Relaxed structures: InAlPSb

In InAlPSb, every P atom was replaced by N or As. Each began in the structure of InAlPSb, and the atoms and the lattice relaxed within its symmetry.

InAlPSb (P3m1), relaxed in PBE+D3(BJ) (CP2K):
{"group": "P3m1", "cell": {"a": 4.258, "c": 6.991}, "sites": [["Al", "1b", "1/3", "2/3", 0.0223], ["In", "1c", "2/3", "1/3", 0.4806], ["P", "1b", "1/3", "2/3", 0.3613], ["Sb", "1c", "2/3", "1/3", 0.8858]]}

InAlNSb (P3m1), relaxed in PBE+D3(BJ) (CP2K):
{"group": "P3m1", "cell": {"a": 3.911, "c": 6.561}, "sites": [["Al", "1b", "1/3", "2/3", 0.0729], ["In", "1c", "2/3", "1/3", 0.4424], ["N", "1b", "1/3", "2/3", 0.3568], ["Sb", "1c", "2/3", "1/3", 0.8779]]}

InAlAsSb (P3m1), relaxed in PBE+D3(BJ) (CP2K):
{"group": "P3m1", "cell": {"a": 4.333, "c": 7.124}, "sites": [["Al", "1b", "1/3", "2/3", 0.0143], ["As", "1b", "1/3", "2/3", 0.3609], ["In", "1c", "2/3", "1/3", 0.4881], ["Sb", "1c", "2/3", "1/3", 0.8867]]}

InAlAsSb (P3m1), held on the lattice of InAlPSb, relaxed in PBEsol (VASP):
{"group": "P3m1", "cell": {"a": 4.248, "c": 6.966}, "sites": [["Al", "1b", "1/3", "2/3", 0.0141], ["As", "1b", "1/3", "2/3", 0.3628], ["In", "1c", "2/3", "1/3", 0.4881], ["Sb", "1c", "2/3", "1/3", 0.885]]}

InAlAsSb (P3m1), held on the lattice of InAlPSb, relaxed in PBE+D3(BJ) (CP2K):
{"group": "P3m1", "cell": {"a": 4.258, "c": 6.991}, "sites": [["Al", "1b", "1/3", "2/3", 0.0139], ["As", "1b", "1/3", "2/3", 0.3612], ["In", "1c", "2/3", "1/3", 0.4884], ["Sb", "1c", "2/3", "1/3", 0.8865]]}
